Relaxed structures: HgAlO2

Hydrostatic pressure was applied to HgAlO2. The atoms and the lattice relaxed at each pressure.

HgAlO2 (R-3m), at 2 GPa, relaxed in PBEsol (Quantum ESPRESSO):
{"group": "R-3m", "cell": {"a": 2.87, "c": 19.169}, "sites": [["Al", "3b", 0, 0, 0.5], ["Hg", "3a", 0, 0, 0], ["O", "6c", 0, 0, 0.217]]}

HgAlO2 (R-3m), at 4 GPa, relaxed in PBEsol (Quantum ESPRESSO):
{"group": "R-3m", "cell": {"a": 2.86, "c": 19.046}, "sites": [["Al", "3b", 0, 0, 0.5], ["Hg", "3a", 0, 0, 0], ["O", "6c", 0, 0, 0.2174]]}

HgAlO2 (R-3m), at 8 GPa, relaxed in PBEsol (Quantum ESPRESSO):
{"group": "R-3m", "cell": {"a": 2.841, "c": 18.838}, "sites": [["Al", "3b", 0, 0, 0.5], ["Hg", "3a", 0, 0, 0], ["O", "6c", 0, 0, 0.2179]]}
